Crystal record: In4N2PSb (P3m1)

This crystal was derived from Ga4N2PAs (P3m1; itself made from GaAs by substitution) by replacing Ga by In, then replacing As by Sb.

How was it computed?
The geometry is from r2SCAN (our DFT code, 500 eV cutoff) under symmetry constraints. Values from the hybrid HSE06 (our DFT code) and PBEsol (our DFT code) follow a separate relaxation.

Computing times, on virtual CPUs of a shared AMD EPYC server
Method | k-points | One run
r2SCAN (our DFT code) | 11×11×3 | 73 s on 1 CPU
PBEsol (our DFT code) | 11×11×3 | 57 s on 1 CPU
MS1 (VASP) | 11×11×3 | not given
SCAN (VASP) | 11×11×3 | not given
HSE06 (our DFT code) | 10×10×3 | 84 s on 6 CPUs
One run is the wall time to compute the 8-atom cell from scratch, at fixed geometry with those k-points, plus any analysis of its bands, orbitals and charges, which differs between methods.

The formation energy's elemental references include orthorhombic P.

Where are the atoms?
data_In4N2PSb
_symmetry_space_group_name_H-M 'P3m1'
_symmetry_Int_Tables_number 156
_cell_length_a 3.904
_cell_length_b 3.904
_cell_length_c 13.365
_cell_angle_alpha 90
_cell_angle_beta 90
_cell_angle_gamma 120
loop_
_atom_site_label
_atom_site_fract_x
_atom_site_fract_y
_atom_site_fract_z
N1 0 0 0.1573
N2 0.3333 0.6667 0.9569
P1 0 0 0.7157
In1 0 0 0.5285
In2 0.3333 0.6667 0.1894
In3 0 0 0.9941
In4 0.3333 0.6667 0.7945
Sb1 0.3333 0.6667 0.4116

What is known of its stability?
At 0 K, r2SCAN finds no imaginary vibration at the zone centre. In r2SCAN it is unstable against its elements.

What does the calculation predict?
Formation energy (eV/atom): r2SCAN gives 0.072, HSE06 gives 0.190, PBEsol gives 0.168
Volume per atom (Å³): r2SCAN gives 22.05, HSE06 gives 21.90, PBEsol gives 21.71
Bulk modulus (GPa): PBEsol gives 71
Shear modulus (GPa): PBEsol gives 23
Debye temperature from elasticity (K): PBEsol gives 230

It has no band gap in r2SCAN. It has none in HSE06 either.